Relaxed structures: Ni6Ge2Si

Films of Ni6Ge2Si with (10-10) faces were cut to different thicknesses. Each has the bulk's composition, and bare surfaces. Indices refer to the conventional cell of the ordered crystal (P-62m). The in-plane lattice was held at the bulk's, and all atoms relaxed.

The (10-10) surface of Ni6Ge2Si (P-62m), 5.6 Å film, relaxed in PBEsol:
9
Lattice="6.3967 0 0 0 2.8687 0 0 0 17.1425" pbc="T T F"
Ni 1.963 1.434 6.629
Ge 0.022 0 6.673
Ni 4.058 0 7.016
Ni 1.444 0 8.571
Si 3.252 1.434 8.571
Ni 5.607 1.434 8.571
Ni 4.058 0 10.126
Ge 0.022 0 10.469
Ni 1.963 1.434 10.514

The (10-10) surface of Ni6Ge2Si (P-62m), 11.1 Å film, relaxed in PBEsol:
18
Lattice="6.3967 0 0 0 2.8687 0 0 0 22.7037" pbc="T T F"
Ni 1.944 1.434 6.646
Ge 0.021 0 6.673
Ni 4.05 0 7.011
Ni 1.445 0 8.623
Si 3.232 1.434 8.558
Ni 5.599 1.434 8.551
Ni 4.083 0 10.111
Ge 6.394 0 10.418
Ni 2.018 1.434 10.668
Ni 5.216 1.434 12.036
Ge 3.195 0 12.286
Ni 0.884 0 12.593
Ni 4.643 0 14.081
Si 0.034 1.434 14.146
Ni 2.401 1.434 14.153
Ni 0.851 0 15.693
Ge 3.219 0 16.031
Ni 5.143 1.434 16.057

The (10-10) surface of Ni6Ge2Si (P-62m), 16.7 Å film, relaxed in PBEsol:
27
Lattice="6.3967 0 0 0 2.8687 0 0 0 28.2648" pbc="T T F"
Ge 0.024 0 6.681
Ni 1.945 1.434 6.654
Ni 4.051 0 7.019
Ni 1.446 0 8.634
Si 3.233 1.434 8.565
Ni 5.6 1.434 8.559
Ni 4.083 0 10.118
Ge 6.391 0 10.429
Ni 2.015 1.434 10.674
Ni 5.201 1.434 12.059
Ge 3.198 0 12.288
Ni 0.881 0 12.595
Ni 4.63 0 14.132
Si 0.003 1.434 14.132
Ni 2.388 1.434 14.132
Ni 0.881 0 15.67
Ge 3.198 0 15.976
Ni 5.201 1.434 16.206
Ni 2.015 1.434 17.591
Ge 6.391 0 17.836
Ni 4.083 0 18.147
Ni 1.446 0 19.631
Si 3.233 1.434 19.7
Ni 5.6 1.434 19.706
Ni 4.051 0 21.245
Ge 0.024 0 21.584
Ni 1.945 1.434 21.611

The (10-10) surface of Ni6Ge2Si (P-62m), 22.2 Å film, relaxed in PBEsol:
36
Lattice="6.3967 0 0 0 2.8687 0 0 0 33.826" pbc="T T F"
Ge 0.024 0 6.691
Ni 1.945 1.434 6.667
Ni 4.053 0 7.031
Ni 1.445 0 8.646
Si 3.233 1.434 8.576
Ni 5.6 1.434 8.57
Ni 4.084 0 10.128
Ge 6.391 0 10.441
Ni 2.016 1.434 10.684
Ni 5.2 1.434 12.07
Ge 3.199 0 12.298
Ni 0.882 0 12.606
Ni 4.628 0 14.144
Si 0.001 1.434 14.14
Ni 2.388 1.434 14.143
Ni 0.883 0 15.677
Ge 3.198 0 15.989
Ni 5.202 1.434 16.212
Ni 2.004 1.434 17.614
Ge -0.001 0 17.837
Ni 4.082 0 18.149
Ni 1.43 0 19.682
Si 3.199 1.434 19.686
Ni 5.587 1.434 19.683
Ni 4.08 0 21.22
Ge 0 0 21.528
Ni 2.002 1.434 21.756
Ni 5.214 1.434 23.142
Ge 3.192 0 23.385
Ni 0.886 0 23.698
Ni 4.643 0 25.18
Si 0.034 1.434 25.25
Ni 2.402 1.434 25.256
Ni 0.855 0 26.795
Ge 3.223 0 27.135
Ni 5.144 1.434 27.159
